Relaxed structures: IrCo2

Films of IrCo2 with (11-20) faces were cut to different thicknesses. Each has the bulk's composition, and bare surfaces. The in-plane lattice was held at the bulk's, and all atoms relaxed.

IrCo2 (P-6m2), spin-polarized, not the ground state, relaxed in r2SCAN (doubtful):
{"group": "P-6m2", "cell": {"a": 2.63, "c": 12.301}, "sites": [["Co", "1c", "1/3", "2/3", 0], ["Co", "1f", "2/3", "1/3", 0.5], ["Co", "2h", "1/3", "2/3", 0.3442], ["Ir", "2i", "2/3", "1/3", 0.171]]}

The (11-20) surface of IrCo2 (P-6m2), 3.9 Å film, spin-polarized, not the ground state, relaxed in r2SCAN (doubtful):
18
Lattice="12.3003 0 0 0 4.5549 0 0 0 15.607" pbc="T T F"
Ir 2.1 3.876 6.496
Ir 10.2 3.876 6.496
Co 4.204 0.662 6.637
Co 8.097 0.662 6.637
Co 0 0.612 6.652
Co 6.15 3.882 6.674
Ir 2.112 1.604 7.803
Co 6.15 1.558 7.803
Ir 10.189 1.604 7.803
Co 0 3.002 7.803
Co 4.157 3.044 7.803
Co 8.144 3.044 7.803
Co 6.15 3.882 8.933
Co 0 0.612 8.955
Co 4.204 0.662 8.97
Co 8.097 0.662 8.97
Ir 2.1 3.876 9.111
Ir 10.2 3.876 9.111

The (11-20) surface of IrCo2 (P-6m2), 5.2 Å film, spin-polarized, not the ground state, relaxed in PBEsol:
24
Lattice="12.1233 0 0 0 4.5154 0 0 0 16.9105" pbc="T T F"
Co 0 0.635 6.629
Ir 2.067 3.834 6.581
Ir 10.056 3.834 6.581
Co 4.15 0.639 6.74
Co 7.974 0.639 6.74
Co 6.062 3.865 6.803
Ir 2.037 1.577 7.658
Ir 10.086 1.577 7.658
Co 6.062 1.587 7.778
Co 0 2.997 7.806
Co 4.113 2.954 7.789
Co 8.01 2.954 7.789
Co 0 0.739 9.104
Co 4.113 0.696 9.122
Co 8.01 0.696 9.122
Co 6.062 3.845 9.133
Ir 2.037 3.835 9.252
Ir 10.086 3.835 9.252
Co 6.062 1.607 10.108
Co 4.15 2.897 10.17
Co 7.974 2.897 10.17
Ir 2.067 1.576 10.329
Ir 10.056 1.576 10.329
Co 0 2.893 10.281

The (11-20) surface of IrCo2 (P-6m2), 5.2 Å film, spin-polarized, not the ground state, relaxed in r2SCAN:
24
Lattice="12.3003 0 0 0 4.5549 0 0 0 16.9105" pbc="T T F"
Co 0 0.652 6.604
Ir 2.104 3.878 6.584
Ir 10.196 3.878 6.584
Co 4.211 0.654 6.725
Co 8.09 0.654 6.725
Co 6.15 3.863 6.788
Ir 2.08 1.601 7.645
Ir 10.22 1.601 7.645
Co 6.15 1.541 7.77
Co 0 3.043 7.796
Co 4.186 2.982 7.772
Co 8.114 2.982 7.772
Co 4.186 0.705 9.139
Co 8.114 0.705 9.139
Co 0 0.766 9.114
Co 6.15 3.819 9.14
Ir 2.08 3.878 9.266
Ir 10.22 3.878 9.266
Co 6.15 1.585 10.122
Co 4.211 2.931 10.185
Co 8.09 2.931 10.185
Ir 2.104 1.601 10.327
Ir 10.196 1.601 10.327
Co 0 2.929 10.306

The (11-20) surface of IrCo2 (P-6m2), 6.5 Å film, spin-polarized, not the ground state, relaxed in PBEsol:
30
Lattice="12.1233 0 0 0 4.5154 0 0 0 18.214" pbc="T T F"
Ir 2.087 3.822 6.542
Ir 10.037 3.822 6.542
Co 0 0.649 6.663
Co 4.161 0.676 6.719
Co 7.962 0.676 6.719
Co 6.062 3.842 6.758
Ir 2.058 1.567 7.73
Ir 10.065 1.567 7.73
Co 0 2.968 7.776
Co 4.151 2.956 7.839
Co 7.972 2.956 7.839
Co 6.062 1.55 7.872
Co 4.112 0.735 9.107
Co 8.011 0.735 9.107
Co 0 0.784 9.107
Ir 2.051 3.789 9.107
Co 6.062 3.797 9.107
Ir 10.073 3.789 9.107
Co 6.062 1.55 10.342
Co 0 2.968 10.438
Co 4.151 2.956 10.375
Co 7.972 2.956 10.375
Ir 2.058 1.567 10.484
Ir 10.065 1.567 10.484
Co 4.161 0.676 11.495
Co 7.962 0.676 11.495
Co 6.062 3.842 11.456
Co 0 0.649 11.551
Ir 2.087 3.822 11.672
Ir 10.037 3.822 11.672

The (11-20) surface of IrCo2 (P-6m2), 6.5 Å film, spin-polarized, not the ground state, relaxed in r2SCAN (doubtful):
30
Lattice="12.3003 0 0 0 4.5549 0 0 0 18.214" pbc="T T F"
Ir 2.129 3.86 6.528
Ir 10.171 3.86 6.528
Co 0 0.661 6.62
Co 4.212 0.691 6.705
Co 8.088 0.691 6.705
Co 6.15 3.853 6.767
Ir 2.081 1.584 7.715
Ir 10.219 1.584 7.715
Co 6.15 1.516 7.847
Co 0 3.011 7.768
Co 4.207 3.004 7.813
Co 8.093 3.004 7.813
Co 4.186 0.749 9.107
Co 8.114 0.749 9.107
Co 0 0.757 9.107
Ir 2.093 3.824 9.107
Co 6.15 3.78 9.107
Ir 10.207 3.824 9.107
Co 6.15 1.516 10.367
Co 0 3.011 10.446
Co 4.207 3.004 10.401
Co 8.093 3.004 10.401
Ir 2.081 1.584 10.499
Ir 10.219 1.584 10.499
Co 6.15 3.853 11.447
Co 4.212 0.691 11.509
Co 8.088 0.691 11.509
Co 0 0.661 11.594
Ir 2.129 3.86 11.686
Ir 10.171 3.86 11.686

The (11-20) surface of IrCo2 (P-6m2), 7.8 Å film, spin-polarized, not the ground state, relaxed in PBEsol:
36
Lattice="12.1233 0 0 0 4.5154 0 0 0 19.5175" pbc="T T F"
Ir 2.087 3.811 6.496
Ir 10.037 3.811 6.496
Co 0 0.638 6.673
Co 4.15 0.678 6.751
Co 7.973 0.678 6.751
Co 6.062 3.844 6.791
Ir 2.055 1.562 7.77
Ir 10.068 1.562 7.77
Co 0 2.977 7.764
Co 4.152 2.962 7.831
Co 7.971 2.962 7.831
Co 6.062 1.532 7.886
Co 0 0.779 9.137
Ir 2.054 3.788 9.066
Ir 10.069 3.788 9.066
Co 4.133 0.743 9.155
Co 7.99 0.743 9.155
Co 6.062 3.779 9.153
Co 6.062 1.522 10.364
Co 0 3.037 10.381
Co 4.133 3.001 10.363
Co 7.99 3.001 10.363
Ir 2.054 1.53 10.452
Ir 10.069 1.53 10.452
Co 6.062 3.79 11.631
Co 4.152 0.705 11.686
Co 7.971 0.705 11.686
Ir 2.055 3.819 11.748
Ir 10.068 3.819 11.748
Co 0 0.719 11.753
Co 6.062 1.586 12.726
Co 0 2.896 12.845
Co 4.15 2.936 12.766
Co 7.973 2.936 12.766
Ir 2.087 1.553 13.021
Ir 10.037 1.553 13.021

The (11-20) surface of IrCo2 (P-6m2), 7.8 Å film, spin-polarized, not the ground state, relaxed in r2SCAN:
36
Lattice="12.3003 0 0 0 4.5549 0 0 0 19.5175" pbc="T T F"
Ir 2.114 3.844 6.483
Ir 10.187 3.844 6.483
Co 0 0.677 6.607
Co 4.197 0.68 6.742
Co 8.104 0.68 6.742
Co 6.15 3.865 6.809
Ir 2.079 1.572 7.747
Ir 10.221 1.572 7.747
Co 0 3.02 7.749
Co 4.203 3.003 7.812
Co 8.097 3.003 7.812
Co 6.15 1.529 7.855
Co 0 0.78 9.113
Co 4.204 0.752 9.149
Co 8.096 0.752 9.149
Ir 2.085 3.816 9.072
Ir 10.216 3.816 9.072
Co 6.15 3.788 9.157
Ir 2.085 1.539 10.446
Co 6.15 1.511 10.36
Ir 10.216 1.539 10.446
Co 4.204 3.03 10.368
Co 8.096 3.03 10.368
Co 0 3.057 10.404
Co 4.203 0.725 11.705
Co 8.097 0.725 11.705
Co 6.15 3.806 11.662
Co 0 0.742 11.768
Ir 2.079 3.85 11.77
Ir 10.221 3.85 11.77
Co 6.15 1.588 12.708
Co 4.197 2.957 12.775
Co 8.104 2.957 12.775
Co 0 2.954 12.911
Ir 2.114 1.567 13.034
Ir 10.187 1.567 13.034
